Relaxed structures from a DFT study of P on O's site in SnO2 (P42/mnm); P relaxed off the site, like an interstitial beside a vacancy

They can include metastable forms, forms that only their symmetry keeps from distorting, and reference structures, such as a clean host or a free molecule. Many lattices were held, and may come from another functional.

A supercell with the defect (47 O, 1 P and 24 Sn atoms, charge +5), relaxed in r2SCAN:
72
Lattice="9.5296 0 0 0 9.5296 0 0 0 9.6208" pbc="T T T"
Sn 4.835 0.045 0
Sn 8.241 0.212 0.002
O 6.48 1.315 0.001
O 3.221 3.244 0.001
O 8.024 3.318 0.001
Sn 0.007 4.73 0
Sn 4.715 4.75 0.001
O 6.198 6.139 0
O 1.511 6.188 0
O 8.088 7.845 0
O 3.039 8.366 -0.001
O 1.028 8.727 1.299
O 3.867 0.952 1.566
O 0.918 3.765 1.591
O 5.57 3.818 1.602
O 8.623 5.627 1.605
O 3.854 5.7 1.595
Sn 7.1 6.994 1.635
O 5.719 8.583 1.553
O 8.66 1.103 1.674
Sn 2.476 2.465 1.708
Sn 7.123 2.575 1.693
Sn 2.344 6.996 1.676
O 3.256 8.099 3.142
O 8.131 8.084 3.108
Sn 9.515 0.051 3.227
O 1.514 1.397 3.164
O 6.222 1.456 3.166
Sn 0 4.739 3.238
O 1.395 6.246 3.245
Sn 4.787 9.508 3.205
O 3.31 3.353 3.271
O 8.036 3.363 3.276
Sn 4.759 4.801 3.254
O 6.23 6.22 3.259
O 3.849 0.888 4.812
O 8.594 0.952 4.811
Sn 2.391 2.34 4.812
Sn 7.084 2.359 4.811
O 0.922 3.782 4.81
O 5.656 3.83 4.811
O 8.64 5.728 4.811
O 3.821 5.757 4.811
Sn 2.385 7.208 4.811
Sn 7.231 7.194 4.811
O 0.917 8.642 4.811
O 5.731 8.603 4.81
O 8.037 3.362 6.346
Sn 9.513 0.051 6.395
O 3.31 3.352 6.353
Sn 0.001 4.738 6.383
Sn 4.759 4.8 6.368
O 1.398 6.242 6.375
O 6.229 6.22 6.363
Sn 4.788 9.507 6.417
O 1.511 1.399 6.459
O 6.226 1.454 6.455
O 3.257 8.099 6.48
O 8.131 8.084 6.513
Sn 2.476 2.463 7.916
Sn 7.124 2.574 7.929
Sn 2.345 6.994 7.944
O 8.663 1.103 7.951
O 0.918 3.763 8.032
O 5.571 3.817 8.021
O 8.624 5.627 8.016
O 3.853 5.698 8.026
Sn 7.1 6.993 7.987
O 3.872 0.953 8.055
O 5.72 8.582 8.069
O 1.027 8.721 8.32
P 1.709 9.373 9.617

A supercell with the defect (127 O, 1 P and 64 Sn atoms, charge +5), relaxed in r2SCAN:
192
Lattice="-9.5296 -9.5296 0 9.5296 -9.5296 0 0 -9.5296 12.8278" pbc="T T T"
O -1.484 -15.697 0.001
Sn -4.764 -14.277 0.001
Sn 0.011 -14.265 0.001
O 1.481 -12.859 0.001
O -3.292 -12.848 0.001
O 3.354 -11.07 0.001
O -1.466 -10.981 0.001
O -6.525 -10.673 0.001
P -7.89 -9.693 0.002
Sn 0.022 -9.538 0.001
Sn 4.613 -9.533 0.001
Sn 7.695 -9.45 0.002
Sn -4.669 -9.448 0.001
O 1.519 -8.098 0.001
O -3.279 -8.035 0.001
O 6.259 -8.026 0.001
O -6.32 -6.329 0.001
O -1.449 -6.24 0.001
O 3.352 -6.238 0.001
Sn -4.801 -4.828 0.001
Sn 0.022 -4.834 0.001
O -3.363 -3.369 0.001
O 1.493 -3.325 0.001
O -1.323 -1.775 0.001
O -8.505 -10.353 1.329
O 5.962 -10.32 1.442
O -0.995 -18.069 1.574
O 0.897 -15.295 1.584
O -3.873 -15.165 1.616
O -0.909 -13.387 1.617
O 3.805 -13.448 1.602
O -5.664 -13.327 1.587
Sn 7.132 -12.107 1.629
Sn -2.374 -11.912 1.605
Sn 2.386 -11.935 1.614
O -3.92 -10.495 1.574
O 0.954 -10.464 1.601
O -5.73 -8.6 1.585
O -0.902 -8.607 1.596
O 3.878 -8.615 1.623
Sn -2.357 -7.153 1.617
Sn 2.399 -7.147 1.61
O -3.869 -5.725 1.609
O 0.976 -5.675 1.61
O -0.909 -3.933 1.609
Sn 2.44 -16.607 1.717
Sn -2.371 -16.464 1.692
Sn -7.187 -12.055 1.682
O 8.129 -11.025 3.118
Sn -0.062 -19.013 3.192
O 1.438 -17.627 3.171
O -3.288 -17.542 3.196
Sn -4.773 -14.262 3.246
Sn 0.032 -14.265 3.235
Sn 4.765 -14.305 3.232
O -8.146 -12.823 3.245
O -3.309 -12.828 3.201
O 1.492 -12.841 3.211
O 6.191 -12.821 3.237
O -6.292 -10.979 3.171
O -1.464 -10.979 3.195
O 3.414 -11.014 3.159
Sn -4.778 -9.55 3.215
Sn 0.012 -9.531 3.204
Sn 4.834 -9.51 3.213
O -3.322 -8.094 3.186
O 1.477 -8.07 3.197
O -1.461 -6.244 3.212
O 3.327 -6.206 3.194
Sn 0.002 -4.828 3.236
O 3.31 -15.753 3.283
O -1.421 -15.707 3.276
O 0.906 -19.956 4.762
O 3.814 -18.159 4.802
O -0.943 -18.128 4.805
O -3.834 -15.197 4.819
O 0.938 -15.231 4.814
O 5.699 -15.222 4.811
O -0.908 -13.353 4.818
O 3.843 -13.364 4.812
O 8.604 -13.38 4.8
O -5.708 -13.341 4.817
Sn -7.166 -11.884 4.843
Sn -2.376 -11.909 4.81
Sn 2.414 -11.89 4.802
Sn 7.189 -11.903 4.825
O -3.856 -10.469 4.806
O 0.952 -10.449 4.797
O 5.757 -10.43 4.79
O -0.924 -8.616 4.804
O 3.868 -8.614 4.794
Sn -2.39 -7.17 4.804
Sn 2.409 -7.154 4.797
O 0.948 -5.696 4.824
Sn -2.388 -16.659 4.855
Sn 2.373 -16.698 4.865
O 1.452 -22.342 6.429
O -1.438 -20.511 6.419
O 3.315 -20.497 6.424
Sn -4.754 -19.06 6.413
Sn 0.005 -19.059 6.422
O -3.315 -17.605 6.427
O 1.462 -17.619 6.439
O -6.203 -15.762 6.399
O -1.448 -15.755 6.438
O 3.327 -15.762 6.431
Sn -9.522 -14.29 6.415
Sn -4.76 -14.281 6.421
Sn 0.008 -14.29 6.416
Sn 4.77 -14.281 6.409
O -3.303 -12.819 6.421
O 1.453 -12.812 6.401
O 6.227 -12.819 6.409
O -1.438 -10.982 6.411
O 3.315 -10.968 6.406
Sn -4.755 -9.531 6.417
Sn 0.005 -9.529 6.408
O -3.315 -8.076 6.403
O 1.463 -8.089 6.392
O -1.448 -6.225 6.393
O -0.908 -22.883 8.012
Sn -2.376 -21.438 8.02
Sn 2.414 -21.419 8.028
O -3.856 -19.999 8.025
O 0.952 -19.979 8.033
O -5.715 -18.159 8.028
O -0.924 -18.146 8.026
O 3.868 -18.143 8.036
Sn -7.157 -16.698 7.965
Sn -2.39 -16.699 8.026
Sn 2.409 -16.684 8.033
Sn 7.141 -16.659 7.975
O -8.592 -15.231 8.016
O -3.83 -15.222 8.02
O 0.948 -15.225 8.007
O 5.696 -15.197 8.011
O -5.686 -13.364 8.018
O -0.926 -13.38 8.03
O 3.822 -13.341 8.014
Sn -2.341 -11.903 8.006
Sn 2.364 -11.884 7.988
O -3.773 -10.43 8.04
O -0.943 -8.598 8.025
O 0.907 -10.426 8.068
O -6.219 -15.753 9.547
Sn 0.032 -23.794 9.595
O -3.309 -22.358 9.629
O 1.492 -22.371 9.619
O -1.464 -20.508 9.635
Sn -4.778 -19.08 9.616
Sn 0.012 -19.061 9.626
Sn 4.835 -19.04 9.617
O -3.322 -17.623 9.644
O 1.477 -17.6 9.633
O 6.241 -17.542 9.634
O -1.461 -15.773 9.618
O 3.327 -15.736 9.636
O 8.108 -15.707 9.554
Sn 0.002 -14.357 9.594
Sn -4.764 -14.305 9.598
Sn 4.757 -14.262 9.584
O -3.339 -12.821 9.594
O 1.384 -12.823 9.586
Sn -0.061 -9.483 9.638
O 3.414 -20.544 9.671
O -8.092 -17.627 9.66
O -1.401 -11.025 9.712
O 3.238 -10.979 9.659
Sn -7.089 -16.606 11.113
Sn 7.158 -16.465 11.138
Sn 2.343 -12.055 11.149
O 0.897 -24.824 11.247
O 3.804 -22.978 11.228
O -0.908 -22.917 11.213
Sn 2.386 -21.465 11.216
Sn -2.375 -21.442 11.225
O 0.954 -19.994 11.229
O -5.731 -18.13 11.246
O -0.902 -18.137 11.234
O 3.878 -18.144 11.207
Sn -2.357 -16.683 11.213
Sn 2.399 -16.676 11.22
O -3.869 -15.254 11.221
O 0.976 -15.205 11.22
O 5.657 -15.165 11.214
O -0.909 -13.462 11.221
O 3.866 -13.327 11.243
Sn -2.398 -12.107 11.201
O -3.92 -20.025 11.256
O 8.533 -18.07 11.256
O 5.961 -19.85 11.388
O 1.024 -10.353 11.501

A supercell with the defect (47 O, 1 P and 24 Sn atoms, charge +5), relaxed in HSE06:
72
Lattice="9.5124 0 0 0 9.5124 0 0 0 9.5805" pbc="T T T"
Sn 4.829 0.04 0.003
Sn 8.216 0.211 0.004
O 6.47 1.309 0.003
O 3.222 3.225 0.004
O 8.019 3.297 0.004
Sn 0.016 4.713 0.003
Sn 4.715 4.739 0.003
O 6.192 6.129 0.003
O 1.518 6.172 0.003
O 8.065 7.839 0.003
O 3.04 8.343 0.002
P 1.717 9.343 0
O 1.04 8.699 1.299
O 5.715 8.568 1.549
O 3.863 0.942 1.562
O 0.926 3.754 1.587
O 5.572 3.812 1.597
O 8.615 5.61 1.599
O 3.849 5.678 1.591
Sn 7.095 6.977 1.631
O 8.64 1.083 1.67
Sn 2.482 2.458 1.708
Sn 7.116 2.567 1.691
Sn 2.348 6.975 1.673
O 3.262 8.071 3.132
O 8.125 8.063 3.101
Sn 9.503 0.045 3.217
O 1.513 1.393 3.15
O 6.214 1.455 3.157
Sn 0.007 4.727 3.227
Sn 4.759 4.789 3.244
O 1.403 6.227 3.234
O 6.225 6.207 3.245
Sn 4.785 9.485 3.194
O 3.316 3.337 3.262
O 8.032 3.349 3.263
O 3.845 0.876 4.794
O 8.585 0.943 4.793
Sn 2.391 2.328 4.794
Sn 7.079 2.351 4.794
O 0.927 3.772 4.793
O 5.658 3.825 4.794
O 3.822 5.738 4.793
O 8.629 5.71 4.794
Sn 2.389 7.189 4.793
Sn 7.224 7.175 4.793
O 0.924 8.624 4.794
O 5.729 8.586 4.793
O 3.316 3.336 6.327
O 8.033 3.348 6.325
Sn 4.758 4.788 6.343
O 6.225 6.206 6.342
Sn 9.502 0.045 6.37
O 1.511 1.395 6.438
O 6.217 1.453 6.43
Sn 0.008 4.725 6.36
O 1.405 6.224 6.352
Sn 4.786 9.485 6.393
O 3.263 8.071 6.455
O 8.125 8.062 6.486
O 8.642 1.083 7.919
Sn 2.482 2.456 7.882
Sn 7.117 2.567 7.897
Sn 2.348 6.974 7.913
O 3.867 0.943 8.023
O 0.926 3.752 8.001
O 5.573 3.811 7.991
O 8.615 5.61 7.988
O 3.849 5.676 7.996
Sn 7.095 6.977 7.955
O 5.716 8.567 8.038
O 1.039 8.694 8.286

A supercell with the defect (47 O, 1 P and 24 Sn atoms, charge +5), relaxed in PBEsol:
72
Lattice="9.5435 0 0 0 9.5435 0 0 0 9.6478" pbc="T T T"
Sn 4.849 0.036 0.003
Sn 8.255 0.199 0.006
O 6.495 1.315 0.004
O 3.231 3.239 0.004
O 8.038 3.32 0.004
Sn 0.015 4.73 0.003
Sn 4.726 4.754 0.003
O 6.214 6.147 0.003
O 1.521 6.187 0.003
O 8.129 7.836 0.003
O 3.052 8.361 0.001
O 1.036 8.739 1.31
O 3.865 0.933 1.57
O 0.923 3.766 1.6
O 5.575 3.814 1.609
O 8.642 5.625 1.613
O 3.869 5.705 1.604
Sn 7.116 6.998 1.642
O 5.743 8.599 1.56
O 8.693 1.108 1.673
Sn 2.487 2.466 1.717
Sn 7.141 2.575 1.7
Sn 2.35 7.002 1.683
O 8.149 8.088 3.119
Sn 9.534 0.045 3.237
O 1.527 1.392 3.175
O 6.238 1.454 3.176
O 3.267 8.103 3.154
Sn 4.8 9.515 3.216
O 3.32 3.35 3.285
O 8.051 3.36 3.291
Sn 0.007 4.74 3.25
Sn 4.773 4.805 3.266
O 6.248 6.229 3.273
O 1.399 6.258 3.259
O 3.863 0.879 4.828
O 8.614 0.945 4.827
Sn 2.399 2.334 4.828
Sn 7.097 2.353 4.828
O 0.928 3.782 4.826
O 5.667 3.831 4.828
O 8.661 5.728 4.828
O 3.834 5.757 4.827
Sn 2.397 7.216 4.827
Sn 7.254 7.203 4.827
O 5.746 8.614 4.826
O 0.924 8.654 4.828
Sn 9.533 0.045 6.419
O 3.32 3.348 6.372
O 8.052 3.359 6.365
Sn 0.008 4.738 6.404
Sn 4.773 4.804 6.389
O 6.247 6.228 6.382
O 1.404 6.252 6.393
Sn 4.802 9.513 6.439
O 1.522 1.396 6.48
O 6.244 1.45 6.479
O 3.268 8.103 6.5
O 8.149 8.087 6.535
Sn 2.487 2.462 7.94
O 8.697 1.108 7.987
Sn 7.143 2.574 7.956
O 5.576 3.813 8.046
O 8.645 5.626 8.041
O 3.868 5.701 8.05
Sn 2.35 7 7.97
Sn 7.117 6.997 8.012
O 3.872 0.935 8.082
O 0.923 3.764 8.055
O 5.746 8.598 8.095
O 1.035 8.73 8.34
P 1.725 9.394 9.646
